Relaxed structures: RbNa2AcI6

In RbNa2AcI6, one Ac atom in 4 was replaced by Ti, Sr or Ba. All runs used one cell of 40 atoms, in which the atoms and the lattice relaxed.

Ti substituting for Ac in RbNa2AcI6 (R3), 1 in 4, spin-polarized, relaxed in r2SCAN:
{"group": "R3", "cell": {"a": 16.524, "c": 22.618}, "sites": [["Ac", "9b", 0.1644, 0.828, 0.8156], ["I", "9b", 0.0029, 0.7036, 0.0536], ["I", "9b", 0.0041, 0.3355, 0.2197], ["I", "9b", 0.0133, 0.8389, 0.2213], ["I", "9b", 0.0464, 0.1703, 0.7204], ["I", "9b", 0.1303, 0.46, 0.7204], ["I", "9b", 0.1421, 0.008, 0.4006], ["I", "9b", 0.1474, 0.1432, 0.5457], ["I", "9b", 0.1673, 0.159, 0.8853], ["Na", "3a", 0, 0, 0.2979], ["Na", "3a", 0, 0, 0.8048], ["Na", "9b", 0.0081, 0.5062, 0.2882], ["Na", "9b", 0.1684, 0.3447, 0.136], ["Rb", "3a", 0, 0, 0.0016], ["Rb", "9b", 0.1727, 0.3463, 0.3325], ["Ti", "3a", 0, 0, 0.4761]]}

Ti substituting for Ac in RbNa2AcI6 (R3), 1 in 4, spin-polarized, relaxed in PBEsol:
{"group": "R3", "cell": {"a": 16.325, "c": 22.274}, "sites": [["Ac", "9b", 0.1653, 0.829, 0.8149], ["I", "9b", 0.002, 0.7058, 0.0521], ["I", "9b", 0.0054, 0.3348, 0.2198], ["I", "9b", 0.0134, 0.8378, 0.2211], ["I", "9b", 0.0474, 0.1693, 0.7195], ["I", "9b", 0.1274, 0.4577, 0.7186], ["I", "9b", 0.1418, 0.0087, 0.401], ["I", "9b", 0.1466, 0.141, 0.547], ["I", "9b", 0.1655, 0.1595, 0.886], ["Na", "3a", 0, 0, 0.2974], ["Na", "3a", 0, 0, 0.806], ["Na", "9b", 0.0084, 0.5067, 0.287], ["Na", "9b", 0.1696, 0.3443, 0.1365], ["Rb", "3a", 0, 0, 0.004], ["Rb", "9b", 0.1728, 0.346, 0.3345], ["Ti", "3a", 0, 0, 0.4768]]}

Sr substituting for Ac in RbNa2AcI6 (R3), 1 in 4, spin-polarized, relaxed in r2SCAN:
{"group": "R3", "cell": {"a": 16.595, "c": 22.907}, "sites": [["Ac", "9b", 0.002, 0.4998, 0.4825], ["I", "9b", 0.0062, 0.8392, 0.2166], ["I", "9b", 0.0089, 0.3385, 0.2186], ["I", "9b", 0.0345, 0.1693, 0.7218], ["I", "9b", 0.041, 0.6714, 0.7207], ["I", "9b", 0.1273, 0.4588, 0.7205], ["I", "9b", 0.1588, 0.0373, 0.3874], ["I", "9b", 0.1592, 0.6714, 0.2202], ["I", "9b", 0.1622, 0.158, 0.8862], ["Na", "3a", 0, 0, 0.2902], ["Na", "3a", 0, 0, 0.8032], ["Na", "9b", 0.0043, 0.503, 0.2905], ["Na", "9b", 0.1662, 0.8294, 0.1383], ["Rb", "3a", 0, 0, 0.0031], ["Rb", "9b", 0.0042, 0.5033, 0.0002], ["Sr", "3a", 0, 0, 0.4906]]}

Sr substituting for Ac in RbNa2AcI6 (R3), 1 in 4, spin-polarized, relaxed in PBEsol:
{"group": "R3", "cell": {"a": 16.358, "c": 22.633}, "sites": [["Ac", "9b", 0.0018, 0.5012, 0.4816], ["I", "9b", 0.007, 0.3357, 0.2193], ["I", "9b", 0.0073, 0.8383, 0.2169], ["I", "9b", 0.0379, 0.1687, 0.7205], ["I", "9b", 0.0418, 0.6692, 0.7193], ["I", "9b", 0.1253, 0.4561, 0.7193], ["I", "9b", 0.1592, 0.0411, 0.3866], ["I", "9b", 0.1601, 0.1578, 0.8874], ["I", "9b", 0.1614, 0.6741, 0.2213], ["Na", "3a", 0, 0, 0.2892], ["Na", "3a", 0, 0, 0.8044], ["Na", "9b", 0.0041, 0.5033, 0.2894], ["Na", "9b", 0.1676, 0.831, 0.1389], ["Rb", "3a", 0, 0, 0.0058], ["Rb", "9b", 0.0043, 0.502, 0.0023], ["Sr", "3a", 0, 0, 0.4902]]}

Ba substituting for Ac in RbNa2AcI6 (R3), 1 in 4, spin-polarized, relaxed in r2SCAN:
{"group": "R3", "cell": {"a": 16.646, "c": 22.919}, "sites": [["Ac", "9b", 0.0037, 0.498, 0.4821], ["Ba", "3a", 0, 0, 0.4981], ["I", "9b", 0.0024, 0.84, 0.2143], ["I", "9b", 0.0119, 0.3396, 0.2183], ["I", "9b", 0.0288, 0.1693, 0.7213], ["I", "9b", 0.0434, 0.6753, 0.7206], ["I", "9b", 0.1264, 0.459, 0.7199], ["I", "9b", 0.148, 0.6728, 0.2227], ["I", "9b", 0.1593, 0.1576, 0.8861], ["I", "9b", 0.1627, 0.0484, 0.3857], ["Na", "3a", 0, 0, 0.2897], ["Na", "3a", 0, 0, 0.8013], ["Na", "9b", 0.001, 0.5053, 0.8046], ["Na", "9b", 0.0012, 0.4996, 0.2909], ["Rb", "3a", 0, 0, 0.0041], ["Rb", "9b", 0.0148, 0.5093, 0.0017]]}

Ba substituting for Ac in RbNa2AcI6 (R3), 1 in 4, spin-polarized, relaxed in PBEsol:
{"group": "R3", "cell": {"a": 16.41, "c": 22.632}, "sites": [["Ac", "9b", 0.0035, 0.4999, 0.4814], ["Ba", "3a", 0, 0, 0.4974], ["I", "9b", 0.0035, 0.8396, 0.2147], ["I", "9b", 0.0096, 0.3368, 0.2189], ["I", "9b", 0.0325, 0.1693, 0.7199], ["I", "9b", 0.0437, 0.6726, 0.7194], ["I", "9b", 0.1254, 0.4568, 0.7191], ["I", "9b", 0.1505, 0.6757, 0.2237], ["I", "9b", 0.1582, 0.1568, 0.8865], ["I", "9b", 0.1627, 0.0515, 0.3854], ["Na", "3a", 0, 0, 0.2893], ["Na", "3a", 0, 0, 0.8019], ["Na", "9b", 0.0013, 0.5032, 0.8053], ["Na", "9b", 0.0013, 0.5001, 0.29], ["Rb", "3a", 0, 0, 0.0058], ["Rb", "9b", 0.0145, 0.5075, 0.0036]]}
